Computed properties of GdMnRuGe2 (I-4m2)

GdMnRuGe2 was derived from YMnRuGe2 (I-4m2) by replacing Y by Gd.

How was it computed?
The geometry is from PBEsol (VASP, 500 eV cutoff) under symmetry constraints. Values from the machine-learned potential MACE-MPA-0 follow a separate relaxation.

Computing times, on virtual CPUs of a shared Intel Xeon server
Method | k-points | One run
PBEsol (VASP) | 10×10×10 | not given
MACE-MPA-0 | n/a | under 1 s on 1 CPU
PBEsol+DMFT (w2dynamics) | 12×12×12 | 10 min on 8 CPUs
One run is the wall time to compute the 5-atom cell from scratch, at fixed geometry with those k-points, plus any analysis of its bands, orbitals and charges, which differs between methods. DMFT's k-points and times are for primitive cells, which can have fewer atoms, and one run covers its bands and all the iterations of its loop.

The formation energy's elemental references include antiferromagnetic fcc Mn. PBEsol: Without U the 4f levels lie too near the Fermi level. Bulk GdMnRuGe2 was computed with parallel spins. At its relaxed geometry under PBEsol, one antiparallel start ends about 25 meV per magnetic atom lower, so the moment, gap and stability given are not the ground state's.

Where are the atoms?
The crystal is tetragonal (I-4m2). Its primitive cell in JSON:
{"lattice_angstrom": [[0.0, -4.0089, 0.0], [-4.0089, 0.0, 0.0], [2.0045, -2.0045, -5.2816]], "species": ["Mn", "Ge", "Ge", "Gd", "Ru"], "fractional": [[0.25, 0.25, 0.5], [0.3801, 0.6199, 0.2399], [0.6199, 0.3801, 0.7601], [0.0, 0.0, 0.0], [0.75, 0.75, 0.5]]}

What does the calculation predict?
Formation energy (eV/atom): PBEsol gives −0.600, MACE-MPA-0 gives −0.600
Spin moment per atom (μB): PBEsol gives 1.94
Volume per atom (Å³): PBEsol gives 16.98, MACE-MPA-0 gives 17.71
Bulk modulus (GPa): MACE-MPA-0 gives 127

It has no band gap in PBEsol, and the states at the Fermi level are mainly Mn d and Ru d. OFR2 in the program VASP has no result, as it failed a test of convergence. Dynamical mean-field theory (PBEsol+DMFT in w2dynamics; U = 6 eV and J = 0.76 eV on Mn d; U = 4.7 eV and J = 0.62 eV on Ru d; no 4f states) describes the paramagnet at 600 K. Such results depend on U and J. The paramagnet is a bad metal, in which d electrons of Mn scatter too strongly to form quasiparticles, so it has no mass enhancement. It has unscreened d moments of up to 2.8 μB.

What is known of its stability?
At 0 K, MACE-MPA-0 finds no imaginary vibration in a supercell of 40 atoms.